Relaxed structures: Sc2C

Films of Sc2C with (11-20) faces were cut to different thicknesses. Each has the bulk's composition, and bare surfaces. The in-plane lattice was held at the bulk's, and all atoms relaxed.

The (11-20) surface of Sc2C (P-3m1), 6.6 Å film, relaxed in r2SCAN:
12
Lattice="5.6614 0 0 0 5.7551 0 0 0 17.9363" pbc="T T F"
Sc 4.49 1.155 6.525
Sc 1.172 4.6 6.525
C 0 2.878 6.822
C 0 0 7.942
Sc 1.287 1.846 8.2
Sc 4.374 3.909 8.2
Sc 4.374 1.032 9.737
Sc 1.287 4.723 9.737
C 0 2.878 9.994
C 0 0 11.115
Sc 1.172 1.722 11.411
Sc 4.49 4.033 11.411

The (11-20) surface of Sc2C (P-3m1), 6.6 Å film, relaxed in PBEsol:
12
Lattice="5.6248 0 0 0 5.6943 0 0 0 17.9363" pbc="T T F"
Sc 4.45 1.13 6.561
Sc 1.175 4.564 6.561
C 0 2.847 6.829
C 0 0 7.965
Sc 1.283 1.839 8.214
Sc 4.342 3.855 8.214
Sc 4.342 1.008 9.722
Sc 1.283 4.686 9.722
C 0 2.847 9.971
C 0 0 11.107
Sc 1.175 1.717 11.375
Sc 4.45 3.977 11.375

The (11-20) surface of Sc2C (P-3m1), 8.2 Å film, relaxed in r2SCAN:
15
Lattice="5.6614 0 0 0 5.7551 0 0 0 19.5817" pbc="T T F"
Sc 4.465 1.13 6.547
Sc 1.197 4.625 6.547
C 0 2.878 6.667
C 0 0 8.022
Sc 1.263 1.902 8.129
Sc 4.399 3.853 8.129
Sc 4.426 0.988 9.791
C 0 2.878 9.791
Sc 1.235 4.767 9.791
Sc 1.263 1.902 11.453
Sc 4.399 3.853 11.453
C 0 0 11.56
C 0 2.878 12.915
Sc 4.465 1.13 13.035
Sc 1.197 4.625 13.035

The (11-20) surface of Sc2C (P-3m1), 8.2 Å film, relaxed in PBEsol:
15
Lattice="5.6248 0 0 0 5.6943 0 0 0 19.5817" pbc="T T F"
Sc 4.431 1.108 6.587
Sc 1.194 4.586 6.587
C 0 2.847 6.689
C 0 0 8.039
Sc 1.254 1.888 8.153
Sc 4.371 3.806 8.153
Sc 4.396 0.965 9.791
C 0 2.847 9.791
Sc 1.229 4.729 9.791
Sc 1.254 1.888 11.428
Sc 4.371 3.806 11.428
C 0 0 11.543
C 0 2.847 12.893
Sc 4.431 1.108 12.995
Sc 1.194 4.586 12.995

The (11-20) surface of Sc2C (P-3m1), 9.9 Å film, relaxed in r2SCAN:
18
Lattice="5.6614 0 0 0 5.7551 0 0 0 21.2271" pbc="T T F"
Sc 4.472 1.139 6.531
Sc 1.19 4.616 6.531
C 0 2.878 6.711
C 0 0 7.983
Sc 1.273 1.895 8.147
Sc 4.389 3.86 8.147
Sc 4.428 0.984 9.755
Sc 1.234 4.771 9.755
C 0 2.878 9.864
C 0 0 11.363
Sc 1.234 1.894 11.473
Sc 4.428 3.861 11.473
Sc 4.389 0.983 13.08
Sc 1.273 4.773 13.08
C 0 2.878 13.244
C 0 0 14.516
Sc 1.19 1.739 14.696
Sc 4.472 4.016 14.696

The (11-20) surface of Sc2C (P-3m1), 9.9 Å film, relaxed in PBEsol:
18
Lattice="5.6248 0 0 0 5.6943 0 0 0 21.2271" pbc="T T F"
Sc 4.435 1.116 6.585
Sc 1.19 4.578 6.585
C 0 2.847 6.73
C 0 0 8.015
Sc 1.261 1.885 8.181
Sc 4.364 3.809 8.181
Sc 4.397 0.963 9.766
Sc 1.228 4.731 9.766
C 0 2.847 9.854
C 0 0 11.373
Sc 1.228 1.884 11.461
Sc 4.397 3.81 11.461
Sc 4.364 0.962 13.046
Sc 1.261 4.732 13.046
C 0 2.847 13.212
C 0 0 14.497
Sc 1.19 1.731 14.642
Sc 4.435 3.963 14.642

The (11-20) surface of Sc2C (P-3m1), 11.5 Å film, relaxed in r2SCAN:
21
Lattice="5.6614 0 0 0 5.7551 0 0 0 22.8725" pbc="T T F"
Sc 4.473 1.135 6.519
Sc 1.189 4.621 6.519
C 0 2.878 6.673
C 0 0 7.986
Sc 1.269 1.9 8.124
Sc 4.393 3.855 8.124
Sc 4.433 0.976 9.758
C 0 2.878 9.803
Sc 1.228 4.779 9.758
C 0 0 11.436
Sc 1.227 1.92 11.436
Sc 4.435 3.835 11.436
Sc 4.433 0.976 13.114
C 0 2.878 13.069
Sc 1.228 4.779 13.114
Sc 1.269 1.9 14.749
Sc 4.393 3.855 14.749
C 0 0 14.886
C 0 2.878 16.2
Sc 4.473 1.135 16.353
Sc 1.189 4.621 16.353

The (11-20) surface of Sc2C (P-3m1), 11.5 Å film, relaxed in PBEsol:
21
Lattice="5.6248 0 0 0 5.6943 0 0 0 22.8725" pbc="T T F"
Sc 4.435 1.112 6.585
Sc 1.19 4.583 6.585
C 0 2.847 6.709
C 0 0 8.026
Sc 1.257 1.887 8.169
Sc 4.368 3.808 8.169
Sc 4.4 0.959 9.781
C 0 2.847 9.814
Sc 1.224 4.735 9.781
C 0 0 11.436
Sc 1.219 1.9 11.436
Sc 4.405 3.794 11.436
Sc 4.4 0.959 13.091
C 0 2.847 13.059
Sc 1.224 4.735 13.091
Sc 1.257 1.887 14.703
Sc 4.368 3.808 14.703
C 0 0 14.847
C 0 2.847 16.163
Sc 4.435 1.112 16.288
Sc 1.19 4.583 16.288
